Cs2Ni2O3F2 (C2/m)

The starting structure is that of K2Al2O3F2 (C2/m), with Al replaced by Ni, and K replaced by Cs.

VASP relaxed the atoms and the lattice in PBE+U, with PBE PAW potentials (O, F, Ni_pv, Cs_sv), a 520 eV cutoff, Gaussian smearing of 0.05 eV, U = 6.2 eV on Ni d and 3×3×3 k-points along the computed cell's own vectors. r2SCAN was run once at that geometry, with no U, from the same starting spins. The spins are collinear and spin–orbit coupling is left out, so no moment has an orbital part. An atom's moment is the part within a sphere round it, so the atoms' moments needn't add up to the cell's. In a test, such moments on V to Ni lay typically 0.2 to 0.4 μB from measured ordered moments. In a test, a search of spin orders like the one below ended with antiparallel spins for three in four known antiferromagnets, and with parallel ones for seven in eight ferromagnets.

Computing times, on virtual CPUs of a shared Intel Xeon server
Method | k-points | Work | Runs | Total CPU time
PBE+U (VASP) | 3×3×3 | 1 cell of 18 atoms, relaxed | 18 | 11 h
r2SCAN (VASP) | 3×3×3 | 1 cell of 18 atoms, fixed geometry | 1 | 93 min
A total includes any relaxation, mostly from another method's geometry, and further runs for band edges, spin states, other properties or references, whose cells and meshes can differ.

The PBE+U formation energy is against the pure elements, each relaxed by the same method but with no U on Ni. It includes the fitted corrections of Wang et al. (2021) that the Materials Project uses: −0.687 eV for each O, −0.462 eV for each F and −2.541 eV for each Ni. In a test on known compounds, such values lay typically 0.05 eV per atom from measured enthalpies, and over 0.18 in one case of ten. It doesn't show whether the crystal is stable against other compounds.

The crystal is monoclinic (C2/m). Its 18-atom cell in JSON:
{"lattice_angstrom": [[5.9094, -4.3475, -0.0112], [5.9094, 4.3475, -0.0112], [-0.1507, 0.0, 7.0413]], "species": ["O", "O", "O", "O", "O", "O", "F", "F", "F", "F", "Ni", "Ni", "Ni", "Ni", "Cs", "Cs", "Cs", "Cs"], "fractional": [[0.5, 0.0, 0.0], [0.869, 0.869, 0.7663], [0.2495, 0.7505, 0.0], [0.0, 0.5, 0.0], [0.7505, 0.2495, 0.0], [0.131, 0.131, 0.2337], [0.4341, 0.8193, 0.3611], [0.1807, 0.5659, 0.6389], [0.8193, 0.4341, 0.3611], [0.5659, 0.1807, 0.6389], [0.3203, 0.9339, 0.1299], [0.0661, 0.6797, 0.8701], [0.9339, 0.3203, 0.1299], [0.6797, 0.0661, 0.8701], [0.8423, 0.8423, 0.3456], [0.5919, 0.5919, 0.7305], [0.4081, 0.4081, 0.2695], [0.1577, 0.1577, 0.6544]]}

Spin moments in μB, in the same order of atoms:
PBE+U: 0.00 −0.41 0.00 0.00 0.00 0.41 0.08 −0.08 0.08 −0.08 2.02 −2.02 2.02 −2.02 0.00 0.00 0.00 0.00
r2SCAN: 0.00 −0.47 0.00 0.00 0.00 0.47 0.10 −0.10 0.10 −0.10 1.80 −1.80 1.80 −1.80 0.00 0.00 0.00 0.00

Property | Method and value
Net spin moment of the 18-atom cell | PBE+U gives 0.00 μB, r2SCAN gives 0.00 μB
Formation energy | PBE+U gives −1.675 eV/atom
Volume | PBE+U gives 20.10 Å³ per atom

In PBE+U the state given has antiparallel spins that cancel, and a gap at the computed k-points. Its spins started with sizes of 1 μB on Ni. The crystal was first relaxed from a start with parallel spins, and two other patterns of signs were then tried at that geometry. The lower lay 146 meV per atom of Ni below the first state, so it was relaxed in its turn and is the one given. The first had parallel spins, with a net moment of 12.00 μB for this cell. An order that wasn't tried may lie lower. The relaxation kept the symmetry of the atoms and their starting spins. Any distortions of under 0.02 Å were then averaged out.